Relaxed structures: SnGe6Si9

One point defect at a time was put into SnGe6Si9: Sn-on-Si antisite (site 2 of 9); H interstitial; Li interstitial. The perfect cell has 32 atoms. Its lattice was held, and the atoms relaxed.

A neutral Sn-on-Si antisite (site 2 of 9) in SnGe6Si9 (Pm), 32-atom cell, relaxed in r2SCAN:
32
Lattice="0 -7.8812 0 -6.8144 3.9406 0.0021 0.004 3.9406 -13.038" pbc="T T T"
Si -1.137 0 -12.674
Si -4.544 1.951 -12.669
Si -1.113 3.941 -12.707
Si -4.544 5.93 -12.669
Si -1.034 -3.941 -10.347
Ge -4.613 -1.951 -10.271
Si -1.058 0 -10.332
Ge -4.613 1.951 -10.271
Ge -5.709 0 -9.379
Ge -5.704 3.941 -9.443
Sn -2.229 -1.976 -9.348
Sn -2.229 1.976 -9.348
Ge -5.695 3.941 -6.974
Ge -5.695 0 -6.902
Si -2.264 -1.966 -6.796
Si -2.264 1.966 -6.796
Ge -4.532 -1.991 -6.084
Ge -4.532 1.991 -6.084
Ge -1.171 -3.941 -6.027
Ge -1.142 0 -6.016
Si -4.515 -2.079 -3.68
Si -4.515 2.079 -3.68
Si -1.224 -3.941 -3.641
Si -1.107 0 -3.607
Ge -2.28 -1.973 -2.821
Sn -5.662 0 -2.821
Ge -2.28 1.973 -2.821
Si -5.67 3.941 -2.84
Si -5.67 -3.941 -0.457
Si -2.277 -5.911 -0.395
Si -2.277 -1.97 -0.395
Si -5.669 0 -0.279

A neutral Sn-on-Si antisite (site 2 of 9) in SnGe6Si9 (Pm), 32-atom cell, relaxed in PBEsol:
32
Lattice="0 -7.8623 0 -6.8052 3.9311 0.0031 0.0058 3.9311 -12.9964" pbc="T T T"
Si -1.108 3.931 -12.683
Si -1.14 0 -12.646
Si -4.534 1.943 -12.632
Si -4.534 5.919 -12.632
Si -1.027 -3.931 -10.329
Si -1.054 0 -10.311
Ge -4.602 -1.941 -10.24
Ge -4.602 1.941 -10.24
Ge -5.694 3.931 -9.42
Sn -2.22 -1.972 -9.315
Ge -5.704 0 -9.339
Sn -2.22 1.972 -9.315
Ge -5.689 3.931 -6.957
Ge -5.693 0 -6.871
Si -2.261 -1.957 -6.77
Si -2.261 1.957 -6.77
Ge -4.527 -1.989 -6.063
Ge -4.527 1.989 -6.063
Ge -1.176 -3.931 -6.003
Ge -1.135 0 -5.988
Si -4.507 -2.082 -3.666
Si -4.507 2.082 -3.666
Si -1.217 -3.931 -3.622
Si -1.106 0 -3.582
Ge -2.277 -1.97 -2.812
Sn -5.647 0 -2.809
Ge -2.277 1.97 -2.812
Si -5.666 3.931 -2.826
Si -5.657 -3.931 -0.455
Si -2.277 -5.897 -0.393
Si -2.277 -1.965 -0.393
Si -5.662 0 -0.268

A neutral H interstitial in SnGe6Si9 (Pm), 32-atom cell, relaxed in r2SCAN:
33
Lattice="0 -7.8812 0 -6.8144 3.9406 0.0021 0.004 3.9406 -13.038" pbc="T T T"
Si -1.094 -0.032 -12.784
Si -4.568 1.97 -12.784
Si -1.094 3.973 -12.784
Si -4.541 5.911 -12.789
Si -0.999 -3.829 -10.432
Ge -4.627 -1.971 -10.379
Si -0.999 -0.112 -10.432
Ge -4.762 1.97 -10.378
Sn -2.263 1.97 -9.968
Ge -5.704 -0.035 -9.426
Ge -5.704 3.975 -9.426
Sn -2.285 -1.971 -9.341
H -2.193 1.972 -8.052
Ge -5.696 -0.017 -6.948
Ge -5.696 3.957 -6.948
Si -2.285 -1.97 -6.778
Si -2.279 1.97 -6.512
Ge -1.13 -3.899 -5.982
Ge -4.548 -1.97 -6.034
Ge -1.13 -0.042 -5.982
Ge -4.604 1.97 -6.047
Si -1.089 -3.923 -3.584
Si -4.562 -1.97 -3.613
Si -1.089 -0.018 -3.584
Si -4.582 1.97 -3.631
Si -5.66 0.002 -2.864
Ge -2.263 1.97 -2.888
Si -5.66 3.938 -2.864
Ge -2.261 -1.97 -2.81
Si -2.264 -5.911 -0.472
Si -5.659 -3.944 -0.507
Si -5.659 0.003 -0.507
Si -2.255 -1.97 -0.388

A neutral H interstitial in SnGe6Si9 (Pm), 32-atom cell, relaxed in PBEsol:
33
Lattice="0 -7.8623 0 -6.8052 3.9311 0.0031 0.0058 3.9311 -12.9964" pbc="T T T"
Si -1.093 -0.034 -12.751
Si -1.093 3.967 -12.75
Si -4.534 5.897 -12.76
Si -4.565 1.966 -12.747
Si -0.992 -3.823 -10.401
Ge -4.602 -1.965 -10.359
Si -0.989 -0.115 -10.402
Ge -4.796 1.965 -10.344
Sn -2.285 1.961 -9.985
Ge -5.695 -0.054 -9.385
Ge -5.693 3.985 -9.385
Sn -2.269 -1.968 -9.301
H -2.17 1.969 -8.051
Ge -5.686 -0.02 -6.918
Ge -5.686 3.951 -6.918
Si -2.282 -1.966 -6.749
Si -2.274 1.966 -6.496
Ge -1.125 -3.887 -5.957
Ge -4.539 -1.966 -6
Ge -1.126 -0.043 -5.959
Ge -4.598 1.966 -6.028
Si -1.083 -3.911 -3.563
Si -4.552 -1.965 -3.586
Si -1.084 -0.019 -3.564
Si -4.573 1.966 -3.616
Si -5.648 0.003 -2.854
Ge -2.258 1.966 -2.888
Si -5.649 3.928 -2.855
Ge -2.256 -1.965 -2.787
Si -2.266 -5.896 -0.476
Si -5.654 -3.934 -0.504
Si -5.654 0.004 -0.504
Si -2.255 -1.965 -0.366

A neutral Li interstitial in SnGe6Si9 (Pm), 32-atom cell, relaxed in r2SCAN:
33
Lattice="0 -7.8812 0 -6.8144 3.9406 0.0021 0.004 3.9406 -13.038" pbc="T T T"
Si -1.083 0.06 -12.782
Si -4.514 2.032 -12.797
Si -1.086 4 -12.759
Si -4.514 5.968 -12.797
Si -1.019 -3.881 -10.393
Ge -4.58 -1.901 -10.384
Si -1.015 0.06 -10.418
Ge -4.58 2.021 -10.384
Ge -5.669 0.06 -9.489
Ge -5.661 4 -9.529
Sn -2.209 -1.903 -9.406
Sn -2.209 2.022 -9.406
Ge -5.662 0.06 -6.996
Ge -5.643 4 -7.045
Si -2.237 -1.913 -6.828
Si -2.237 2.032 -6.828
Ge -1.116 -3.881 -6.055
Ge -4.526 -1.939 -6.1
Ge -1.067 0.06 -6.074
Ge -4.526 2.059 -6.1
Li -3.364 0.06 -4.804
Si -1.068 -3.881 -3.658
Si -4.569 -1.941 -3.639
Si -1.031 0.06 -3.632
Si -4.569 2.06 -3.639
Ge -2.227 -1.919 -2.877
Si -5.651 0.06 -2.89
Ge -2.227 2.038 -2.877
Si -5.642 4 -2.848
Si -2.231 -5.855 -0.454
Si -5.642 -3.881 -0.486
Si -2.231 -1.907 -0.454
Si -5.638 0.06 -0.517

A neutral Li interstitial in SnGe6Si9 (Pm), 32-atom cell, relaxed in PBEsol:
33
Lattice="0 -7.8623 0 -6.8052 3.9311 0.0031 0.0058 3.9311 -12.9964" pbc="T T T"
Si -1.088 0.06 -12.753
Si -4.508 2.029 -12.762
Si -4.508 5.952 -12.762
Si -1.089 3.991 -12.727
Si -1.014 -3.872 -10.366
Ge -4.565 -1.895 -10.354
Si -1.015 0.06 -10.393
Ge -4.565 2.014 -10.354
Ge -5.657 0.06 -9.459
Ge -5.651 3.991 -9.509
Sn -2.199 -1.899 -9.368
Sn -2.199 2.018 -9.368
Ge -5.652 0.06 -6.973
Ge -5.631 3.991 -7.034
Si -2.231 -1.904 -6.796
Si -2.231 2.023 -6.796
Ge -4.52 -1.936 -6.077
Ge -4.52 2.055 -6.077
Ge -1.111 -3.872 -6.034
Ge -1.052 0.06 -6.05
Li -3.352 0.06 -4.79
Si -1.064 -3.872 -3.64
Si -4.564 -1.938 -3.621
Si -1.027 0.06 -3.609
Si -4.564 2.057 -3.621
Ge -2.229 -1.913 -2.873
Si -5.642 0.06 -2.878
Ge -2.229 2.033 -2.873
Si -5.636 3.991 -2.829
Si -2.235 -5.843 -0.454
Si -5.639 -3.872 -0.474
Si -2.235 -1.9 -0.454
Si -5.637 0.06 -0.512
